LuNbGe4 (Amm2)

This crystal was modelled from ScHfGe4 (Amm2) by replacing Sc by Lu, then replacing Hf by Nb.

The geometry is from r2SCAN (500 eV cutoff) under symmetry constraints. Values from the hybrid HSE06, PBEsol and the machine-learned potential PET-OMAD-S follow a separate relaxation.

Computing times, on virtual CPUs of a shared AMD EPYC server
Method | k-points | One run
r2SCAN | 10×10×5 | 2 min on 1 CPU
PBEsol | 10×10×5 | 74 s on 1 CPU
r2SCAN+SOC | 10×10×5 | 2 min on 2 CPUs
HSE06 | 8×8×4 | 64 s on 4 CPUs
PET-OMAD-S | n/a | under 1 s on 1 CPU
One run is the wall time to compute the 6-atom cell from scratch, at fixed geometry with those k-points, plus any analysis of its bands, orbitals and charges, which differs between methods.

HSE06 tends to make a metal's bands too wide and its moments too large, so a GGA is often nearer to measurement. The density of states is a broadened average over interpolated bands, and can be 20% or more from the value at the Fermi level itself.

Property | r2SCAN | HSE06 | PBEsol | PET-OMAD-S
Formation energy (eV/atom) | −0.418 | −0.438 | −0.483 | −0.493
Volume per atom (Å³) | 18.11 | 18.07 | 17.61 | 17.68
Bulk modulus (GPa) | n/a | n/a | 109 | 103
Density of states at E_F (states/eV per atom) | 0.22 | 0.14 | 0.28 | n/a
Shear modulus (GPa) | n/a | n/a | 72 | 61
Debye temperature from elasticity (K) | n/a | n/a | 363 | 334
Highest phonon at Γ (cm⁻¹) | 241 | n/a | 242 | 240

It has no band gap in r2SCAN, and the states at the Fermi level are mainly Nb d and Ge p. It has none in HSE06 either.

At 0 K, r2SCAN finds no imaginary vibration at the zone centre.

The crystal is orthorhombic, Amm2 (No. 38), with a = 3.759 Å, b = 3.791 Å, c = 15.253 Å. Its sites are Lu 2a (0, 0, 0.0018); Ge 2a (0, 0, 0.6518), 2a (0, 0, 0.3316), 2b (1/2, 0, 0.4434), 2b (1/2, 0, 0.1511); Nb 2b (1/2, 0, 0.7878).